Relaxed structures: Ca2SiO4

Hydrostatic pressure was applied to Ca2SiO4. The atoms and the lattice relaxed at each pressure.

Ca2SiO4 (I4/mmm), relaxed in HSE06 (VASP):
{"group": "I4/mmm", "cell": {"a": 3.569, "c": 11.65}, "sites": [["Ca", "4e", 0, 0, 0.354], ["O", "4c", 0, 0.5, 0], ["O", "4e", 0, 0, 0.1548], ["Si", "2a", 0, 0, 0]]}

Ca2SiO4 (I4/mmm), relaxed in rMS-RPBEl (VASP):
{"group": "I4/mmm", "cell": {"a": 3.618, "c": 11.8}, "sites": [["Ca", "4e", 0, 0, 0.3544], ["O", "4c", 0, 0.5, 0], ["O", "4e", 0, 0, 0.1543], ["Si", "2a", 0, 0, 0]]}

Ca2SiO4 (I4/mmm), relaxed in LDA (SIESTA):
{"group": "I4/mmm", "cell": {"a": 3.533, "c": 11.507}, "sites": [["Ca", "4e", 0, 0, 0.3531], ["O", "4c", 0, 0.5, 0], ["O", "4e", 0, 0, 0.1569], ["Si", "2a", 0, 0, 0]]}

Ca2SiO4 (I4/mmm), at 4 GPa, relaxed in HSE06 (VASP):
{"group": "I4/mmm", "cell": {"a": 3.541, "c": 11.575}, "sites": [["Ca", "4e", 0, 0, 0.3536], ["O", "4c", 0, 0.5, 0], ["O", "4e", 0, 0, 0.1555], ["Si", "2a", 0, 0, 0]]}

Ca2SiO4 (I4/mmm), at 4 GPa, relaxed in PBEsol (VASP):
{"group": "I4/mmm", "cell": {"a": 3.54, "c": 11.532}, "sites": [["Ca", "4e", 0, 0, 0.3532], ["O", "4c", 0, 0.5, 0], ["O", "4e", 0, 0, 0.1568], ["Si", "2a", 0, 0, 0]]}

Ca2SiO4 (I4/mmm), at 4 GPa, relaxed in r2SCAN (VASP):
{"group": "I4/mmm", "cell": {"a": 3.542, "c": 11.607}, "sites": [["Ca", "4e", 0, 0, 0.3533], ["O", "4c", 0, 0.5, 0], ["O", "4e", 0, 0, 0.1558], ["Si", "2a", 0, 0, 0]]}

Ca2SiO4 (I4/mmm), at 4 GPa, relaxed in rMS-RPBEl (VASP):
{"group": "I4/mmm", "cell": {"a": 3.586, "c": 11.717}, "sites": [["Ca", "4e", 0, 0, 0.3539], ["O", "4c", 0, 0.5, 0], ["O", "4e", 0, 0, 0.1551], ["Si", "2a", 0, 0, 0]]}

Ca2SiO4 (I4/mmm), at 4 GPa, relaxed in LDA (SIESTA):
{"group": "I4/mmm", "cell": {"a": 3.506, "c": 11.442}, "sites": [["Ca", "4e", 0, 0, 0.3529], ["O", "4c", 0, 0.5, 0], ["O", "4e", 0, 0, 0.1575], ["Si", "2a", 0, 0, 0]]}

Ca2SiO4 (I4/mmm), at 8 GPa, relaxed in HSE06 (VASP):
{"group": "I4/mmm", "cell": {"a": 3.517, "c": 11.511}, "sites": [["Ca", "4e", 0, 0, 0.3532], ["O", "4c", 0, 0.5, 0], ["O", "4e", 0, 0, 0.1561], ["Si", "2a", 0, 0, 0]]}

Ca2SiO4 (I4/mmm), at 8 GPa, relaxed in PBEsol (VASP):
{"group": "I4/mmm", "cell": {"a": 3.514, "c": 11.464}, "sites": [["Ca", "4e", 0, 0, 0.3529], ["O", "4c", 0, 0.5, 0], ["O", "4e", 0, 0, 0.1574], ["Si", "2a", 0, 0, 0]]}

Ca2SiO4 (I4/mmm), at 8 GPa, relaxed in r2SCAN (VASP):
{"group": "I4/mmm", "cell": {"a": 3.517, "c": 11.54}, "sites": [["Ca", "4e", 0, 0, 0.353], ["O", "4c", 0, 0.5, 0], ["O", "4e", 0, 0, 0.1564], ["Si", "2a", 0, 0, 0]]}

Ca2SiO4 (I4/mmm), at 8 GPa, relaxed in rMS-RPBEl (VASP):
{"group": "I4/mmm", "cell": {"a": 3.557, "c": 11.642}, "sites": [["Ca", "4e", 0, 0, 0.3535], ["O", "4c", 0, 0.5, 0], ["O", "4e", 0, 0, 0.1558], ["Si", "2a", 0, 0, 0]]}

Ca2SiO4 (I4/mmm), at 8 GPa, relaxed in LDA (SIESTA):
{"group": "I4/mmm", "cell": {"a": 3.482, "c": 11.381}, "sites": [["Ca", "4e", 0, 0, 0.3527], ["O", "4c", 0, 0.5, 0], ["O", "4e", 0, 0, 0.158], ["Si", "2a", 0, 0, 0]]}

Ca2SiO4 (I4/mmm), at 16 GPa, relaxed in HSE06 (VASP):
{"group": "I4/mmm", "cell": {"a": 3.471, "c": 11.389}, "sites": [["Ca", "4e", 0, 0, 0.3527], ["O", "4c", 0, 0.5, 0], ["O", "4e", 0, 0, 0.1572], ["Si", "2a", 0, 0, 0]]}

Ca2SiO4 (I4/mmm), at 16 GPa, relaxed in PBEsol (VASP):
{"group": "I4/mmm", "cell": {"a": 3.469, "c": 11.345}, "sites": [["Ca", "4e", 0, 0, 0.3525], ["O", "4c", 0, 0.5, 0], ["O", "4e", 0, 0, 0.1583], ["Si", "2a", 0, 0, 0]]}

Ca2SiO4 (I4/mmm), at 16 GPa, relaxed in r2SCAN (VASP):
{"group": "I4/mmm", "cell": {"a": 3.473, "c": 11.422}, "sites": [["Ca", "4e", 0, 0, 0.3525], ["O", "4c", 0, 0.5, 0], ["O", "4e", 0, 0, 0.1573], ["Si", "2a", 0, 0, 0]]}

Ca2SiO4 (I4/mmm), at 16 GPa, relaxed in rMS-RPBEl (VASP):
{"group": "I4/mmm", "cell": {"a": 3.507, "c": 11.512}, "sites": [["Ca", "4e", 0, 0, 0.3529], ["O", "4c", 0, 0.5, 0], ["O", "4e", 0, 0, 0.1569], ["Si", "2a", 0, 0, 0]]}

Ca2SiO4 (I4/mmm), at 16 GPa, relaxed in LDA (SIESTA):
{"group": "I4/mmm", "cell": {"a": 3.441, "c": 11.268}, "sites": [["Ca", "4e", 0, 0, 0.3524], ["O", "4c", 0, 0.5, 0], ["O", "4e", 0, 0, 0.1588], ["Si", "2a", 0, 0, 0]]}
